Relaxed structures: Ba2Au4AgSi3

In Ba2Au4AgSi3, one Si atom in 9 (5-fold site) was replaced by Zn, Ge or As. All runs used one cell of 30 atoms, in which the atoms and the lattice relaxed.

Ba2Au4AgSi3 (C222), relaxed in r2SCAN:
{"group": "C222", "cell": {"a": 6.521, "b": 6.523, "c": 10.332}, "sites": [["Ag", "2a", 0, 0, 0], ["Au", "2c", 0, 0.5, 0.5], ["Au", "2d", 0, 0, 0.5], ["Au", "4k", 0.25, 0.25, 0.8629], ["Ba", "4k", 0.25, 0.25, 0.2488], ["Si", "2b", 0, 0.5, 0], ["Si", "4k", 0.25, 0.25, 0.6198]]}

Ba2Au4AgSi3 (C222), relaxed in PBEsol:
{"group": "C222", "cell": {"a": 6.441, "b": 6.446, "c": 10.249}, "sites": [["Ag", "2a", 0, 0, 0], ["Au", "2c", 0, 0.5, 0.5], ["Au", "2d", 0, 0, 0.5], ["Au", "4k", 0.25, 0.25, 0.8628], ["Ba", "4k", 0.25, 0.25, 0.2478], ["Si", "2b", 0, 0.5, 0], ["Si", "4k", 0.25, 0.25, 0.6204]]}

Ba2Au4AgSi3 (C222), relaxed in HSE06:
{"group": "C222", "cell": {"a": 6.505, "b": 6.51, "c": 10.383}, "sites": [["Ag", "2a", 0, 0, 0], ["Au", "2c", 0, 0.5, 0.5], ["Au", "2d", 0, 0, 0.5], ["Au", "4k", 0.25, 0.25, 0.1379], ["Ba", "4k", 0.25, 0.25, 0.751], ["Si", "2b", 0, 0.5, 0], ["Si", "4k", 0.25, 0.25, 0.3799]]}

Zn substituting for Si (5-fold site) in Ba2Au4AgSi3 (C222), 1 in 9, relaxed in r2SCAN:
30
Lattice="4.6386 4.6556 0 -4.606 9.2785 0 0 0 10.3107" pbc="T T T"
Ag 0.098 4.638 0.026
Ag 4.551 4.663 0.026
Au -2.269 4.592 1.375
Au -2.326 9.331 1.375
Au 2.325 4.65 1.549
Ba -0.031 7.031 2.497
Ba 0.075 11.548 2.497
Ba 0.005 2.322 2.63
Si -2.281 4.638 3.935
Si -2.314 9.285 3.935
Si 2.325 4.65 4.016
Au -0.008 4.885 5.039
Au 2.128 7.018 5.049
Au -2.085 11.56 5.049
Au 0.051 13.694 5.039
Au -2.298 6.962 5.213
Au 0.022 9.289 5.245
Zn 0.005 2.322 6.211
Si -0.093 7.056 6.486
Si 0.137 11.523 6.486
Ba 2.325 4.65 7.686
Ba -2.25 4.584 7.78
Ba -2.345 9.34 7.78
Au 0.005 2.322 8.948
Au 0.003 6.955 8.95
Au 0.04 11.624 8.95
Si 2.317 2.381 10.309
Si 2.332 6.92 10.309
Si -2.298 6.962 10.281
Ag 0.022 9.289 10.303

Zn substituting for Si (5-fold site) in Ba2Au4AgSi3 (C222), 1 in 9, relaxed in PBEsol:
30
Lattice="4.5741 4.5858 0 -4.5599 9.1573 0 0 0 10.2378" pbc="T T T"
Si 2.272 2.35 0.003
Ag 0.101 4.549 0.023
Ag 4.477 4.618 0.023
Si 2.307 6.816 0.003
Au -2.24 4.539 1.356
Au -2.315 9.199 1.356
Au 2.289 4.583 1.551
Ba -0.029 6.923 2.471
Ba 0.048 11.401 2.471
Ba 0.002 2.291 2.617
Si -2.277 4.592 3.881
Si -2.279 9.147 3.881
Si 2.289 4.583 3.997
Au -0.03 4.799 5.025
Au 2.094 6.926 5.031
Au -2.075 11.398 5.031
Au 0.049 13.526 5.025
Au -2.278 6.869 5.153
Au 0.009 9.162 5.173
Zn 0.002 2.291 6.167
Si -0.096 6.954 6.448
Si 0.115 11.37 6.448
Ba 2.289 4.583 7.64
Ba -2.238 4.528 7.737
Ba -2.318 9.21 7.737
Au 0.002 2.291 8.837
Au -0.001 6.85 8.896
Au 0.02 11.474 8.896
Si -2.278 6.869 10.218
Ag 0.009 9.162 10.235

Zn substituting for Si (5-fold site) in Ba2Au4AgSi3 (C222), 1 in 9, relaxed in HSE06:
30
Lattice="4.6402 4.6585 0 -4.5957 9.2725 0 0 0 10.3603" pbc="T T T"
Ag 0.119 4.629 0.027
Ag 4.536 4.673 0.027
Au -2.258 4.585 1.379
Au -2.323 9.331 1.379
Au 2.328 4.651 1.583
Ba -0.031 7.039 2.497
Ba 0.091 11.536 2.497
Ba 0.007 2.322 2.644
Si -2.269 4.632 3.952
Si 2.328 4.651 4.046
Si -2.311 9.284 3.952
Au -0.006 4.914 5.049
Au 0.066 13.661 5.049
Au 2.09 7.026 5.057
Au -2.03 11.549 5.057
Au -2.29 6.958 5.248
Au 0.03 9.287 5.284
Zn 0.007 2.322 6.217
Si -0.114 7.068 6.539
Si 0.174 11.507 6.539
Ba 2.328 4.651 7.722
Ba -2.247 4.582 7.824
Ba -2.334 9.334 7.824
Au 0.007 2.322 8.983
Au 0.01 6.948 9
Au 0.049 11.627 9
Si -2.29 6.958 10.331
Ag 0.03 9.287 10.35
Si 2.314 2.386 10.355
Si 2.341 6.916 10.355

Ge substituting for Si (5-fold site) in Ba2Au4AgSi3 (C222), 1 in 9, relaxed in r2SCAN:
30
Lattice="4.6225 4.6392 0 -4.6028 9.2587 0 0 0 10.3475" pbc="T T T"
Ag 0.003 4.717 0.014
Si 2.296 6.945 0.003
Si -2.269 11.586 0.003
Ag 0.023 13.814 0.014
Au 2.315 4.636 1.411
Au 2.319 9.242 1.426
Au -2.292 9.289 1.426
Ba 0.003 2.316 2.597
Ba -0.022 6.977 2.553
Ba 0.048 11.553 2.553
Si 2.315 4.636 3.908
Si -2.276 4.596 3.952
Si -2.32 9.295 3.952
Au 0.029 4.767 5.114
Au 2.189 6.919 5.12
Au -2.162 11.612 5.12
Au -0.002 13.763 5.114
Au -2.298 6.946 5.203
Au 0.013 9.265 5.2
Ge 0.003 2.316 6.404
Si -0.029 6.997 6.434
Si 0.056 11.534 6.434
Ba -2.266 4.602 7.767
Ba 2.315 4.636 7.764
Ba -2.33 9.289 7.767
Au 0.001 6.98 8.907
Au 0.025 11.55 8.907
Au 0.003 2.316 9.128
Si -2.298 6.946 10.328
Ag 0.013 9.265 10.343

Ge substituting for Si (5-fold site) in Ba2Au4AgSi3 (C222), 1 in 9, relaxed in PBEsol:
30
Lattice="4.5659 4.5792 0 -4.5515 9.1442 0 0 0 10.2638" pbc="T T T"
Ag -0.002 4.647 0.01
Si 2.261 6.86 0.004
Ag 0.01 9.149 0.001
Si -2.242 11.438 0.004
Ag 0.021 13.651 0.01
Au 2.285 4.577 1.395
Au 2.287 9.131 1.417
Au -2.268 9.167 1.417
Ba -0.019 6.883 2.527
Ba 0.038 11.415 2.527
Ba 0.002 2.287 2.561
Si -2.256 4.546 3.912
Si 2.285 4.577 3.869
Si -2.291 9.173 3.912
Au 0.026 4.686 5.083
Au 2.176 6.835 5.086
Au -2.273 6.859 5.148
Au 0.01 9.149 5.144
Au -2.157 11.463 5.086
Au -0.007 13.612 5.083
Ge 0.002 2.287 6.366
Si -0.028 6.903 6.386
Si 0.047 11.395 6.386
Ba -2.248 4.552 7.713
Ba 2.285 4.577 7.716
Ba -2.299 9.166 7.713
Au -0.001 6.891 8.839
Au 0.02 11.407 8.839
Au 0.002 2.287 9.025
Si -2.273 6.859 10.251

Ge substituting for Si (5-fold site) in Ba2Au4AgSi3 (C222), 1 in 9, relaxed in HSE06:
30
Lattice="4.619 4.6326 0 -4.5855 9.2318 0 0 0 10.3992" pbc="T T T"
Ag -0.007 4.711 0.011
Si 2.294 6.938 0
Ag 0.022 9.243 0.001
Si -2.249 11.548 0
Ag 0.052 13.774 0.011
Au 2.315 4.627 1.404
Au 2.32 9.224 1.453
Au -2.275 9.262 1.453
Ba 0.006 2.311 2.602
Ba -0.012 6.957 2.571
Ba 0.057 11.529 2.571
Si 2.315 4.627 3.907
Si -2.264 4.577 3.977
Si -2.31 9.276 3.977
Au 0.042 4.744 5.145
Au 2.198 6.891 5.15
Au -2.153 11.595 5.15
Au 0.003 13.742 5.145
Au -2.287 6.927 5.225
Au 0.022 9.243 5.22
Ge 0.006 2.311 6.437
Si -0.019 6.976 6.465
Si 0.063 11.51 6.465
Ba -2.262 4.595 7.802
Ba 2.315 4.627 7.813
Ba -2.312 9.258 7.802
Au 0.011 6.968 8.939
Au 0.034 11.518 8.939
Au 0.006 2.311 9.168
Si -2.287 6.927 10.385

As substituting for Si (5-fold site) in Ba2Au4AgSi3 (C222), 1 in 9, relaxed in r2SCAN:
30
Lattice="4.5887 4.6534 0 -4.5908 9.3088 0 0 0 10.4083" pbc="T T T"
Ag 0.033 4.802 0.015
Si 2.247 6.961 0.022
Si -2.249 11.655 0.022
Ag -0.036 13.814 0.015
Au -2.297 9.335 1.407
Au 2.294 9.281 1.407
Au 2.294 4.654 1.479
Ba 0 2.327 2.641
Ba -0.044 7.039 2.561
Ba 0.041 11.577 2.561
Si -2.265 4.594 3.949
Si -2.327 9.369 3.949
Si 2.294 4.654 3.953
Au -0.003 4.926 5.047
Au 0 13.69 5.047
Au 2.131 6.975 5.107
Au -2.134 11.641 5.107
Au -0.001 9.308 5.247
Au -2.296 6.981 5.278
Si -0.053 7.088 6.484
Si 0.05 11.528 6.484
As 0 2.327 6.638
Ba 2.294 4.654 7.748
Ba -2.206 4.596 7.797
Ba -2.385 9.367 7.797
Au -0.014 7.03 8.933
Au 0.012 11.586 8.933
Au 0 2.327 9.359
Si -2.296 6.981 10.358
Ag -0.001 9.308 10.373

As substituting for Si (5-fold site) in Ba2Au4AgSi3 (C222), 1 in 9, relaxed in PBEsol:
30
Lattice="4.5422 4.5723 0 -4.554 9.1561 0 0 0 10.3153" pbc="T T T"
Ag 0.002 4.723 0.013
Si 2.209 6.859 0.022
Si -2.225 11.446 0.022
Ag -0.018 13.581 0.013
Au 2.269 4.574 1.423
Au 2.259 9.137 1.411
Au -2.274 9.167 1.411
Ba -0.002 2.288 2.573
Ba -0.033 6.895 2.554
Ba 0.017 11.409 2.554
Si -2.253 4.545 3.911
Si 2.269 4.574 3.888
Si -2.305 9.188 3.911
Au 0.011 4.736 5.065
Au 2.149 6.849 5.086
Au -2.165 11.456 5.086
Au -0.027 13.569 5.065
Au -2.279 6.866 5.179
Au -0.008 9.152 5.173
Si -0.043 6.931 6.404
Si 0.027 11.374 6.404
As -0.002 2.288 6.546
Ba -2.21 4.54 7.739
Ba 2.269 4.574 7.724
Ba -2.348 9.192 7.739
Au -0.014 6.92 8.839
Au -0.001 11.385 8.839
Au -0.002 2.288 9.235
Si -2.279 6.866 10.286
Ag -0.008 9.152 10.301

As substituting for Si (5-fold site) in Ba2Au4AgSi3 (C222), 1 in 9, relaxed in HSE06:
30
Lattice="4.5853 4.632 0 -4.5891 9.2678 0 0 0 10.4524" pbc="T T T"
Ag 0.017 4.792 0.013
Si 2.236 6.944 0.018
Si -2.241 11.589 0.018
Ag -0.022 13.741 0.013
Au -2.292 9.283 1.431
Au 2.287 9.251 1.431
Au 2.292 4.633 1.466
Ba -0.001 2.317 2.629
Ba -0.033 6.996 2.59
Ba 0.027 11.537 2.59
Si 2.292 4.633 3.946
Si -2.263 4.579 3.967
Si -2.327 9.322 3.967
Au 0.01 4.851 5.101
Au 2.157 6.931 5.146
Au -2.162 11.602 5.146
Au -0.015 13.682 5.101
Au -2.295 6.951 5.275
Au -0.003 9.267 5.263
Si -0.047 7.041 6.495
Si 0.042 11.492 6.495
As -0.001 2.317 6.653
Ba -2.213 4.586 7.828
Ba 2.292 4.633 7.8
Ba -2.377 9.315 7.828
Au -0.011 7.006 8.949
Au 0.006 11.527 8.949
Au -0.001 2.317 9.384
Si -2.295 6.951 10.415
Ag -0.003 9.267 10.427
